Relaxed structures: NaLiSn2Br6

In NaLiSn2Br6, one Sn atom in 6 (site 1 of 2) was replaced by Al, Pb or Bi. All runs used one cell of 30 atoms, in which the atoms and the lattice relaxed.

NaLiSn2Br6 (R3), relaxed in r2SCAN+rVV10:
{"group": "R3", "cell": {"a": 7.388, "c": 19.432}, "sites": [["Br", "9b", 0.0073, 0.3914, 0.7664], ["Br", "9b", 0.028, 0.6326, 0.2628], ["Li", "3a", 0, 0, 0.5016], ["Na", "3a", 0, 0, 0.0009], ["Sn", "3a", 0, 0, 0.1899], ["Sn", "3a", 0, 0, 0.6905]]}

Al substituting for Sn (site 1 of 2) in NaLiSn2Br6 (R3), 1 in 6, spin-polarized, relaxed in r2SCAN:
30
Lattice="-3.7365 6.4718 0 3.7365 6.4718 0 0 0 -20.4254" pbc="T T T"
Na 0 0 -20.369
Sn 0 8.629 -20.166
Br -0.728 2.095 -18.319
Br 2.287 4.794 -18.319
Br -1.559 6.055 -18.319
Li 0 4.315 -17.045
Sn 0 0 -16.672
Br 1.354 2.641 -15.023
Br -2.126 3.978 -15.023
Br 0.772 6.324 -15.023
Na 0 8.629 -13.512
Sn 0 4.315 -13.345
Br -1.431 6.944 -11.468
Br 2.175 8.232 -11.468
Br -0.744 10.711 -11.468
Li 0 0 -10.265
Sn 0 8.629 -9.804
Br 0.742 1.963 -8.156
Br -2.407 4.847 -8.156
Br 1.665 6.133 -8.156
Al 0 0 -6.913
Na 0 4.315 -6.566
Br -1.348 2.512 -4.679
Br 2.235 4.048 -4.679
Br -0.887 6.383 -4.679
Li 0 8.629 -3.503
Sn 0 4.315 -3.037
Br 1.325 6.934 -1.42
Br -2.131 8.329 -1.42
Br 0.805 10.624 -1.42

Al substituting for Sn (site 1 of 2) in NaLiSn2Br6 (R3), 1 in 6, spin-polarized, relaxed in PBEsol:
30
Lattice="-3.6129 6.2577 0 3.6129 6.2577 0 0 0 -19.5922" pbc="T T T"
Sn 0 8.344 -19.06
Br -0.904 2.065 -17.708
Br 2.277 4.443 -17.708
Br -1.373 6.008 -17.708
Li 0 4.172 -16.252
Sn 0 0 -15.882
Br 1.19 2.391 -14.495
Br -2.137 4.031 -14.495
Br 0.947 6.093 -14.495
Na 0 8.344 -12.982
Sn 0 4.172 -12.55
Br -1.334 6.464 -11.073
Br 2.294 8.128 -11.073
Br -0.961 10.438 -11.073
Li 0 0 -9.637
Sn 0 8.344 -9.276
Br 1.545 6.307 -7.73
Br -2.536 8.024 -7.73
Br 0.991 10.7 -7.73
Na 0 4.172 -6.545
Al 0 0 -6.09
Br -1.07 2.014 -4.635
Br 2.404 4.325 -4.635
Br -1.334 6.177 -4.635
Li 0 8.344 -3.265
Sn 0 4.172 -2.918
Br 1.066 6.507 -1.443
Br -2.123 8.339 -1.443
Br 1.057 10.185 -1.443
Na 0 0 -0.104

Al substituting for Sn (site 1 of 2) in NaLiSn2Br6 (R3), 1 in 6, spin-polarized, relaxed in r2SCAN+rVV10:
30
Lattice="-3.6694 6.3556 0 3.6694 6.3556 0 0 0 -19.6035" pbc="T T T"
Sn 0 8.474 -19.224
Br -0.786 2.078 -17.659
Br 2.263 4.636 -17.659
Br -1.477 5.998 -17.659
Li 0 4.237 -16.334
Sn 0 0 -15.942
Br 1.299 2.535 -14.452
Br -2.124 3.963 -14.452
Br 0.824 6.213 -14.452
Na 0 8.474 -12.969
Sn 0 4.237 -12.678
Br -1.385 6.726 -11.028
Br 2.206 8.149 -11.028
Br -0.822 10.547 -11.028
Li 0 0 -9.755
Sn 0 8.474 -9.306
Br 0.854 1.889 -7.779
Br -2.461 4.672 -7.779
Br 1.607 6.151 -7.779
Al 0 0 -6.376
Na 0 4.237 -6.384
Br -1.247 2.297 -4.573
Br 2.303 4.127 -4.573
Br -1.057 6.287 -4.573
Li 0 8.474 -3.411
Sn 0 4.237 -2.888
Br 1.226 6.726 -1.404
Br -2.127 8.287 -1.404
Br 0.901 10.41 -1.404
Na 0 0 -0.027

Pb substituting for Sn (site 1 of 2) in NaLiSn2Br6 (R3), 1 in 6, relaxed in r2SCAN:
30
Lattice="-3.732 6.464 0 3.732 6.464 0 0 0 -19.8152" pbc="T T T"
Na 0 0 -19.781
Sn 0 8.619 -19.379
Br -0.838 2.088 -17.819
Br 2.343 4.694 -17.819
Br -1.505 6.146 -17.819
Li 0 4.309 -16.465
Sn 0 0 -16.089
Br 1.255 2.564 -14.605
Br -2.139 4.095 -14.605
Br 0.884 6.269 -14.605
Na 0 8.619 -13.202
Sn 0 4.309 -12.792
Br -1.398 6.848 -11.24
Br 2.232 8.293 -11.24
Br -0.834 10.715 -11.24
Li 0 0 -9.878
Sn 0 8.619 -9.516
Br 0.911 1.989 -8.016
Br -2.465 4.681 -8.016
Br 1.554 6.258 -8.016
Na 0 4.309 -6.635
Pb 0 0 -6.127
Br -1.382 2.537 -4.586
Br 2.226 3.999 -4.586
Br -0.844 6.392 -4.586
Li 0 8.619 -3.238
Sn 0 4.309 -2.86
Br 1.258 6.874 -1.375
Br -2.139 8.401 -1.375
Br 0.882 10.58 -1.375

Pb substituting for Sn (site 1 of 2) in NaLiSn2Br6 (R3), 1 in 6, relaxed in PBEsol:
30
Lattice="-3.6618 6.3424 0 3.6618 6.3424 0 0 0 -19.5689" pbc="T T T"
Na 0 0 -19.561
Sn 0 8.457 -19.024
Br -0.937 2.078 -17.627
Br 2.331 4.491 -17.627
Br -1.393 6.115 -17.627
Li 0 4.228 -16.226
Sn 0 0 -15.83
Br 1.153 2.426 -14.445
Br -2.138 4.131 -14.445
Br 0.985 6.128 -14.445
Na 0 8.457 -13.069
Sn 0 4.228 -12.511
Br -1.337 6.61 -11.129
Br 2.267 8.222 -11.129
Br -0.93 10.537 -11.129
Li 0 0 -9.72
Sn 0 8.457 -9.334
Br 0.983 1.925 -7.952
Br -2.486 4.528 -7.952
Br 1.503 6.231 -7.952
Na 0 4.228 -6.562
Pb 0 0 -5.95
Br -1.353 2.412 -4.571
Br 2.25 3.965 -4.571
Br -0.896 6.308 -4.571
Li 0 8.457 -3.158
Sn 0 4.228 -2.767
Br 1.166 6.659 -1.386
Br -2.139 8.346 -1.386
Br 0.974 10.365 -1.386

Pb substituting for Sn (site 1 of 2) in NaLiSn2Br6 (R3), 1 in 6, relaxed in r2SCAN+rVV10:
30
Lattice="-3.684 6.381 0 3.684 6.381 0 0 0 -19.4088" pbc="T T T"
Na 0 0 -19.377
Sn 0 8.508 -18.889
Br -0.865 2.087 -17.484
Br 2.309 4.588 -17.484
Br -1.444 6.087 -17.484
Li 0 4.254 -16.125
Sn 0 0 -15.688
Br 1.231 2.497 -14.325
Br -2.137 4.066 -14.325
Br 0.906 6.199 -14.325
Na 0 8.508 -12.94
Sn 0 4.254 -12.434
Br -1.384 6.718 -11.044
Br 2.242 8.204 -11.044
Br -0.858 10.601 -11.044
Li 0 0 -9.666
Sn 0 8.508 -9.256
Br 0.918 1.973 -7.88
Br -2.434 4.599 -7.88
Br 1.516 6.19 -7.88
Na 0 4.254 -6.487
Pb 0 0 -5.916
Br -1.379 2.478 -4.525
Br 2.228 3.948 -4.525
Br -0.849 6.336 -4.525
Li 0 8.508 -3.165
Sn 0 4.254 -2.728
Br 1.241 6.756 -1.369
Br -2.138 8.309 -1.369
Br 0.896 10.459 -1.369

Bi substituting for Sn (site 1 of 2) in NaLiSn2Br6 (R3), 1 in 6, spin-polarized, relaxed in r2SCAN:
30
Lattice="-3.7043 6.416 0 3.7043 6.416 0 0 0 -20.2121" pbc="T T T"
Na 0 0 -20.139
Sn 0 8.555 -19.755
Br -0.826 2.082 -18.164
Br 2.314 4.659 -18.164
Br -1.488 6.09 -18.164
Li 0 4.277 -16.797
Sn 0 0 -16.434
Br 1.27 2.544 -14.925
Br -2.136 4.044 -14.925
Br 0.866 6.244 -14.925
Na 0 8.555 -13.461
Sn 0 4.277 -13.121
Br -1.396 6.791 -11.508
Br 2.226 8.227 -11.508
Br -0.829 10.646 -11.508
Li 0 0 -10.185
Sn 0 8.555 -9.766
Br 0.902 1.988 -8.231
Br -2.434 4.641 -8.231
Br 1.532 6.204 -8.231
Na 0 4.277 -6.679
Bi 0 0 -6.323
Br -1.29 2.422 -4.587
Br 2.252 4.088 -4.587
Br -0.962 6.322 -4.587
Li 0 8.555 -3.236
Sn 0 4.277 -2.87
Br 1.244 6.807 -1.354
Br -2.135 8.351 -1.354
Br 0.892 10.506 -1.354

Bi substituting for Sn (site 1 of 2) in NaLiSn2Br6 (R3), 1 in 6, spin-polarized, relaxed in PBEsol:
30
Lattice="-3.63 6.2874 0 3.63 6.2874 0 0 0 -20.0508" pbc="T T T"
Na 0 0 -20.002
Sn 0 8.383 -19.468
Br -0.918 2.071 -18.045
Br 2.296 4.457 -18.045
Br -1.378 6.047 -18.045
Li 0 4.192 -16.624
Sn 0 0 -16.247
Br 1.172 2.405 -14.835
Br -2.133 4.07 -14.835
Br 0.961 6.099 -14.835
Na 0 8.383 -13.392
Sn 0 4.192 -12.909
Br -1.339 6.54 -11.457
Br 2.266 8.145 -11.457
Br -0.927 10.464 -11.457
Li 0 0 -10.076
Sn 0 8.383 -9.658
Br 0.992 1.93 -8.193
Br -2.455 4.463 -8.193
Br 1.463 6.182 -8.193
Na 0 4.192 -6.607
Bi 0 0 -6.238
Br -1.233 2.251 -4.583
Br 2.298 4.094 -4.583
Br -1.064 6.23 -4.583
Li 0 8.383 -3.135
Sn 0 4.192 -2.806
Br 1.13 6.576 -1.352
Br -2.13 8.309 -1.352
Br 1.001 10.265 -1.352

Bi substituting for Sn (site 1 of 2) in NaLiSn2Br6 (R3), 1 in 6, spin-polarized, relaxed in r2SCAN+rVV10:
30
Lattice="-3.6547 6.3301 0 3.6547 6.3301 0 0 0 -19.8706" pbc="T T T"
Na 0 0 -19.792
Sn 0 8.44 -19.325
Br -0.848 2.079 -17.879
Br 2.278 4.557 -17.879
Br -1.431 6.025 -17.879
Li 0 4.22 -16.499
Sn 0 0 -16.092
Br 1.246 2.48 -14.691
Br -2.13 4.011 -14.691
Br 0.884 6.169 -14.691
Na 0 8.44 -13.249
Sn 0 4.22 -12.814
Br -1.385 6.663 -11.356
Br 2.231 8.129 -11.356
Br -0.846 10.528 -11.356
Li 0 0 -10.001
Sn 0 8.44 -9.563
Br 0.898 1.991 -8.136
Br -2.38 4.557 -8.136
Br 1.481 6.112 -8.136
Na 0 4.22 -6.529
Bi 0 0 -6.195
Br -1.282 2.349 -4.524
Br 2.261 4.045 -4.524
Br -0.979 6.266 -4.524
Li 0 8.44 -3.169
Sn 0 4.22 -2.751
Br 1.22 6.686 -1.336
Br -2.129 8.261 -1.336
Br 0.91 10.374 -1.336
